Relaxed structures: V4CN3

Hydrostatic pressure was applied to V4CN3. The atoms and the lattice relaxed at each pressure.

V4CN3 (P3m1), relaxed in r2SCAN (VASP):
{"group": "P3m1", "cell": {"a": 3.04, "c": 10.803}, "sites": [["C", "1b", "1/3", "2/3", 0.6846], ["N", "1b", "1/3", "2/3", 0.1821], ["N", "1c", "2/3", "1/3", 0.4319], ["N", "1c", "2/3", "1/3", 0.9352], ["V", "1b", "1/3", "2/3", 0.0093], ["V", "1b", "1/3", "2/3", 0.5082], ["V", "1c", "2/3", "1/3", 0.2595], ["V", "1c", "2/3", "1/3", 0.7592]]}

V4CN3 (P3m1), relaxed in PBE (VASP):
{"group": "P3m1", "cell": {"a": 3.054, "c": 10.844}, "sites": [["C", "1b", "1/3", "2/3", 0.6845], ["N", "1b", "1/3", "2/3", 0.1821], ["N", "1c", "2/3", "1/3", 0.4319], ["N", "1c", "2/3", "1/3", 0.9352], ["V", "1b", "1/3", "2/3", 0.0094], ["V", "1b", "1/3", "2/3", 0.5081], ["V", "1c", "2/3", "1/3", 0.2594], ["V", "1c", "2/3", "1/3", 0.7595]]}

V4CN3 (P3m1), relaxed in optB88-vdW (SIESTA):
{"group": "P3m1", "cell": {"a": 3.056, "c": 10.893}, "sites": [["C", "1b", "1/3", "2/3", 0.6843], ["N", "1b", "1/3", "2/3", 0.1821], ["N", "1c", "2/3", "1/3", 0.4316], ["N", "1c", "2/3", "1/3", 0.935], ["V", "1b", "1/3", "2/3", 0.0096], ["V", "1b", "1/3", "2/3", 0.508], ["V", "1c", "2/3", "1/3", 0.2595], ["V", "1c", "2/3", "1/3", 0.7598]]}

V4CN3 (P3m1), at 1.5 GPa, relaxed in r2SCAN (VASP):
{"group": "P3m1", "cell": {"a": 3.03, "c": 10.805}, "sites": [["C", "1b", "1/3", "2/3", 0.6844], ["N", "1b", "1/3", "2/3", 0.1819], ["N", "1c", "2/3", "1/3", 0.4317], ["N", "1c", "2/3", "1/3", 0.935], ["V", "1b", "1/3", "2/3", 0.0095], ["V", "1b", "1/3", "2/3", 0.5084], ["V", "1c", "2/3", "1/3", 0.2596], ["V", "1c", "2/3", "1/3", 0.7594]]}

V4CN3 (P3m1), at 1.5 GPa, relaxed in PBE (VASP):
{"group": "P3m1", "cell": {"a": 3.042, "c": 10.849}, "sites": [["C", "1b", "1/3", "2/3", 0.6842], ["N", "1b", "1/3", "2/3", 0.182], ["N", "1c", "2/3", "1/3", 0.4317], ["N", "1c", "2/3", "1/3", 0.9349], ["V", "1b", "1/3", "2/3", 0.0097], ["V", "1b", "1/3", "2/3", 0.5083], ["V", "1c", "2/3", "1/3", 0.2597], ["V", "1c", "2/3", "1/3", 0.7597]]}

V4CN3 (P3m1), at 1.5 GPa, relaxed in optB88-vdW (SIESTA):
{"group": "P3m1", "cell": {"a": 3.043, "c": 10.901}, "sites": [["C", "1b", "1/3", "2/3", 0.684], ["N", "1b", "1/3", "2/3", 0.1819], ["N", "1c", "2/3", "1/3", 0.4314], ["N", "1c", "2/3", "1/3", 0.9347], ["V", "1b", "1/3", "2/3", 0.0099], ["V", "1b", "1/3", "2/3", 0.5083], ["V", "1c", "2/3", "1/3", 0.2597], ["V", "1c", "2/3", "1/3", 0.7601]]}

V4CN3 (P3m1), at 3 GPa, relaxed in r2SCAN (VASP):
{"group": "P3m1", "cell": {"a": 3.02, "c": 10.807}, "sites": [["C", "1b", "1/3", "2/3", 0.6843], ["N", "1b", "1/3", "2/3", 0.1818], ["N", "1c", "2/3", "1/3", 0.4316], ["N", "1c", "2/3", "1/3", 0.9347], ["V", "1b", "1/3", "2/3", 0.0097], ["V", "1b", "1/3", "2/3", 0.5086], ["V", "1c", "2/3", "1/3", 0.2598], ["V", "1c", "2/3", "1/3", 0.7596]]}

V4CN3 (P3m1), at 3 GPa, relaxed in PBE (VASP):
{"group": "P3m1", "cell": {"a": 3.031, "c": 10.852}, "sites": [["C", "1b", "1/3", "2/3", 0.684], ["N", "1b", "1/3", "2/3", 0.1819], ["N", "1c", "2/3", "1/3", 0.4315], ["N", "1c", "2/3", "1/3", 0.9346], ["V", "1b", "1/3", "2/3", 0.0099], ["V", "1b", "1/3", "2/3", 0.5085], ["V", "1c", "2/3", "1/3", 0.2599], ["V", "1c", "2/3", "1/3", 0.7598]]}

V4CN3 (P3m1), at 3 GPa, relaxed in optB88-vdW (SIESTA):
{"group": "P3m1", "cell": {"a": 3.031, "c": 10.906}, "sites": [["C", "1b", "1/3", "2/3", 0.6837], ["N", "1b", "1/3", "2/3", 0.1818], ["N", "1c", "2/3", "1/3", 0.4312], ["N", "1c", "2/3", "1/3", 0.9344], ["V", "1b", "1/3", "2/3", 0.0101], ["V", "1b", "1/3", "2/3", 0.5085], ["V", "1c", "2/3", "1/3", 0.26], ["V", "1c", "2/3", "1/3", 0.7602]]}

V4CN3 (P3m1), at 4.5 GPa, relaxed in r2SCAN (VASP):
{"group": "P3m1", "cell": {"a": 3.01, "c": 10.808}, "sites": [["C", "1b", "1/3", "2/3", 0.6841], ["N", "1b", "1/3", "2/3", 0.1817], ["N", "1c", "2/3", "1/3", 0.4314], ["N", "1c", "2/3", "1/3", 0.9345], ["V", "1b", "1/3", "2/3", 0.0099], ["V", "1b", "1/3", "2/3", 0.5088], ["V", "1c", "2/3", "1/3", 0.26], ["V", "1c", "2/3", "1/3", 0.7597]]}

V4CN3 (P3m1), at 4.5 GPa, relaxed in PBE (VASP):
{"group": "P3m1", "cell": {"a": 3.02, "c": 10.853}, "sites": [["C", "1b", "1/3", "2/3", 0.6838], ["N", "1b", "1/3", "2/3", 0.1817], ["N", "1c", "2/3", "1/3", 0.4313], ["N", "1c", "2/3", "1/3", 0.9343], ["V", "1b", "1/3", "2/3", 0.0101], ["V", "1b", "1/3", "2/3", 0.5087], ["V", "1c", "2/3", "1/3", 0.2601], ["V", "1c", "2/3", "1/3", 0.76]]}

V4CN3 (P3m1), at 4.5 GPa, relaxed in optB88-vdW (SIESTA):
{"group": "P3m1", "cell": {"a": 3.022, "c": 10.903}, "sites": [["C", "1b", "1/3", "2/3", 0.6836], ["N", "1b", "1/3", "2/3", 0.1816], ["N", "1c", "2/3", "1/3", 0.4311], ["N", "1c", "2/3", "1/3", 0.9342], ["V", "1b", "1/3", "2/3", 0.0103], ["V", "1b", "1/3", "2/3", 0.5087], ["V", "1c", "2/3", "1/3", 0.2601], ["V", "1c", "2/3", "1/3", 0.7604]]}
